Ce2CdSnO6 (R3)

Ce2CdSnO6 was derived from CePbO3 (R3c; itself made from In2O3 by substitution) by replacing 50% of the Pb by Sn in an ordered pattern, then replacing Pb by Cd.

Structure relaxed by PBEsol in a DFT program. Also run on that structure: the hybrid r2SCANh. Relaxed separately: the machine-learned potential MACE-MPA-0+D3(BJ).

Computing times, on virtual CPUs of a shared Intel Xeon (Granite Rapids) server
Method | k-points | One run
PBEsol | 6×6×6 | 62 s on 1 CPU
r2SCAN | 6×6×6 | 96 s on 1 CPU
r2SCANh | 3×3×3 | 3.8 min on 1 CPU
MACE-MPA-0+D3(BJ) | n/a | under 1 s on 1 CPU
One run is the wall time to compute the 10-atom cell from scratch, at fixed geometry with those k-points, plus any analysis of its bands, orbitals and charges, which differs between methods.

A machine-learned potential finds that this structure, once disturbed, distorts and gains at least 6 meV per atom.

Property | PBEsol | r2SCANh | MACE-MPA-0+D3(BJ)
Band gap (eV) | 0.69 | 1.46 | n/a
Formation energy (eV/atom) | −2.367 | n/a | −2.570
Volume per atom (Å³) | 14.91 | n/a | 15.38
Bulk modulus (GPa) | n/a | n/a | 81
Highest TO phonon at Γ (cm⁻¹) | 613 | n/a | 595

In PBEsol the gap is nearly direct; the valence edge is mainly O p and Sn s; the conduction edge is mainly Ce f.

At 0 K, PBEsol finds no imaginary vibration at the zone centre, though MACE-MPA-0+D3(BJ) finds it unstable, with imaginary vibration in a supercell of 80 atoms (down to 47i cm⁻¹).

The crystal is trigonal (R3). Its primitive cell in POSCAR format:
Ce2CdSnO6
1.0
2.9729 -1.7164 -4.8711
-2.9729 -1.7164 -4.8711
0 3.4328 -4.8711
O Ce Sn Cd
6 2 1 1
Direct
0.2568 0.9668 0.5323
0.5323 0.2568 0.9668
0.9668 0.5323 0.2568
0.7912 0.9966 0.4409
0.9966 0.4409 0.7912
0.4409 0.7912 0.9966
0.1415 0.1415 0.1415
0.6403 0.6403 0.6403
0.3673 0.3673 0.3673
0.8664 0.8664 0.8664

Ce has 6 O at 2.19 to 2.33 Å; Cd has 6 O at 2.30 to 2.46 Å; Sn has 6 O at 2.38 to 2.45 Å.